Relaxed structures: TiGeO4

Films of TiGeO4 with (001) faces were cut to different thicknesses. Each has the bulk's composition, and bare surfaces. Indices refer to the conventional cell of the ordered crystal (P21/c). The in-plane lattice was held at the bulk's, and all atoms relaxed.

The (001) surface of TiGeO4 (P21/c), 4.9 Å film, relaxed in r2SCAN (VASP):
12
Lattice="5.3815 0 0 0 4.4953 0 0 0 16.9879" pbc="T T F"
O 3.637 0.912 6.518
O 1.016 1.236 6.556
Ti 4.916 1.951 7.293
Ge 2.249 0.264 7.444
O 3.211 3.239 7.871
O 0.624 3.637 7.968
O 4.701 1.389 9.02
O 2.114 0.991 9.117
Ge 3.076 2.512 9.543
Ti 0.408 4.198 9.695
O 4.309 3.483 10.432
O 1.688 3.16 10.47

The (001) surface of TiGeO4 (P21/c), 4.9 Å film, relaxed in PBEsol (GPAW):
12
Lattice="5.3941 0 0 0 4.5012 0 0 0 16.9879" pbc="T T F"
O 3.652 0.914 6.504
O 1.011 1.248 6.544
Ti 4.924 1.943 7.3
Ge 2.252 0.27 7.445
O 3.227 3.235 7.853
O 0.628 3.643 7.964
O 4.709 1.392 9.024
O 2.11 0.984 9.135
Ge 3.085 2.521 9.543
Ti 0.413 4.193 9.688
O 4.327 3.499 10.443
O 1.685 3.165 10.484

The (001) surface of TiGeO4 (P21/c), 7.4 Å film, relaxed in r2SCAN (VASP):
18
Lattice="5.3815 0 0 0 4.4953 0 0 0 19.445" pbc="T T F"
O 3.605 0.813 6.538
O 0.973 1.238 6.584
Ti 4.859 1.986 7.225
Ge 2.201 0.108 7.423
O 3.223 3.145 7.997
O 0.629 3.639 7.97
O 4.703 1.382 8.985
O 2.081 0.929 9.056
Ti 0.504 0 9.723
Ge 3.195 2.248 9.723
O 4.309 3.566 10.389
O 1.686 3.113 10.46
O 3.167 1.351 11.448
O 0.38 0.856 11.475
Ge 4.189 4.387 12.022
Ti 1.531 2.509 12.22
O 0.035 3.258 12.861
O 2.785 3.682 12.907

The (001) surface of TiGeO4 (P21/c), 9.8 Å film, relaxed in r2SCAN (VASP):
24
Lattice="5.3815 0 0 0 4.4953 0 0 0 21.9021" pbc="T T F"
O 3.618 0.858 6.521
O 0.991 1.266 6.567
Ti 4.876 1.987 7.243
Ge 2.222 0.186 7.429
O 0.636 3.662 7.936
O 3.237 3.205 7.992
O 4.699 1.425 9
O 2.063 0.957 9.063
Ge 3.17 2.331 9.689
Ti 0.465 4.349 9.68
O 1.668 3.113 10.464
O 4.283 3.632 10.489
O 0.405 0.865 11.438
O 3.172 1.385 11.413
Ge 4.285 0.084 12.213
Ti 1.608 2.102 12.223
O 0.01 3.205 12.839
O 2.756 3.672 12.903
O 4.218 0.958 13.91
O 1.437 1.414 13.967
Ge 5.233 2.433 14.473
Ti 2.579 4.235 14.659
O 1.082 3.514 15.335
O 3.837 3.106 15.381
